Relaxed structures: NbW2CN2

Films of NbW2CN2 with (11-20) faces were cut to different thicknesses. Each has the bulk's composition, and bare surfaces. Indices refer to the conventional cell of the ordered crystal (P-6m2). The in-plane lattice was held at the bulk's, and all atoms relaxed.

The (11-20) surface of NbW2CN2 (P-6m2), 4.3 Å film, relaxed in LDA (VASP):
18
Lattice="8.4706 0 0 0 5.0017 0 0 0 15.8878" pbc="T T F"
W 1.384 2.625 6.643
Nb 4.235 2.564 6.556
W 7.087 2.625 6.643
N 2.82 4.049 6.634
N 5.651 4.049 6.634
C 0 4.152 6.614
W 1.404 0.027 7.944
W 7.067 0.027 7.944
N 2.842 1.609 7.944
N 5.628 1.609 7.944
C 0 1.666 7.944
Nb 4.235 4.946 7.944
W 1.384 2.625 9.245
W 7.087 2.625 9.245
Nb 4.235 2.564 9.332
N 2.82 4.049 9.253
N 5.651 4.049 9.253
C 0 4.152 9.274

The (11-20) surface of NbW2CN2 (P-6m2), 5.8 Å film, relaxed in LDA (VASP):
24
Lattice="8.4706 0 0 0 5.0017 0 0 0 17.3316" pbc="T T F"
Nb 4.235 2.579 6.566
N 2.807 4.045 6.639
N 5.664 4.045 6.639
C 0 4.12 6.611
W 1.378 2.617 6.657
W 7.092 2.617 6.657
W 1.408 0.02 7.908
W 7.063 0.02 7.908
N 2.817 1.646 7.927
N 5.654 1.646 7.927
Nb 4.235 4.983 7.904
C 0 1.673 7.959
W 1.408 2.521 9.424
Nb 4.235 2.482 9.427
W 7.063 2.521 9.424
N 2.817 4.147 9.404
N 5.654 4.147 9.404
C 0 4.174 9.373
W 1.378 0.117 10.675
W 7.092 0.117 10.675
N 2.807 1.544 10.692
N 5.664 1.544 10.692
C 0 1.619 10.72
Nb 4.235 0.078 10.765

The (11-20) surface of NbW2CN2 (P-6m2), 7.2 Å film, relaxed in LDA (VASP):
30
Lattice="8.4706 0 0 0 5.0017 0 0 0 18.7755" pbc="T T F"
W 1.38 2.606 6.631
Nb 4.235 2.577 6.553
W 7.091 2.606 6.631
N 2.798 4.037 6.645
N 5.673 4.037 6.645
C 0 4.109 6.626
W 1.396 0.024 7.923
W 7.075 0.024 7.923
N 2.805 1.647 7.944
N 5.666 1.647 7.944
Nb 4.235 4.989 7.897
C 0 1.673 7.965
W 1.411 2.505 9.388
Nb 4.235 2.503 9.388
W 7.059 2.505 9.388
C 0 4.191 9.388
N 2.799 4.185 9.388
N 5.671 4.185 9.388
N 2.805 1.647 10.831
N 5.666 1.647 10.831
C 0 1.673 10.811
W 1.396 0.024 10.852
W 7.075 0.024 10.852
Nb 4.235 4.989 10.879
W 1.38 2.606 12.144
W 7.091 2.606 12.144
N 2.798 4.037 12.131
N 5.673 4.037 12.131
Nb 4.235 2.577 12.222
C 0 4.109 12.15

The (11-20) surface of NbW2CN2 (P-6m2), 8.7 Å film, relaxed in LDA (VASP):
36
Lattice="8.4706 0 0 0 5.0017 0 0 0 20.2194" pbc="T T F"
W 1.382 2.601 6.644
Nb 4.235 2.572 6.556
W 7.089 2.601 6.644
N 2.795 4.034 6.638
N 5.675 4.034 6.638
C 0 4.105 6.615
W 1.395 0.024 7.908
W 7.075 0.024 7.908
Nb 4.235 4.989 7.883
C 0 1.669 7.982
N 2.802 1.651 7.959
N 5.668 1.651 7.959
W 1.404 2.508 9.41
Nb 4.235 2.504 9.393
W 7.066 2.508 9.41
C 0 4.184 9.379
N 2.793 4.179 9.386
N 5.678 4.179 9.386
W 1.404 0.007 10.809
Nb 4.235 0.003 10.826
W 7.066 0.007 10.809
C 0 1.683 10.84
N 2.793 1.678 10.833
N 5.678 1.678 10.833
C 0 4.17 12.237
W 1.395 2.525 12.311
Nb 4.235 2.488 12.336
W 7.075 2.525 12.311
N 2.802 4.152 12.26
N 5.668 4.152 12.26
W 1.382 0.1 13.575
W 7.089 0.1 13.575
N 2.795 1.533 13.581
N 5.675 1.533 13.581
C 0 1.604 13.605
Nb 4.235 0.071 13.664
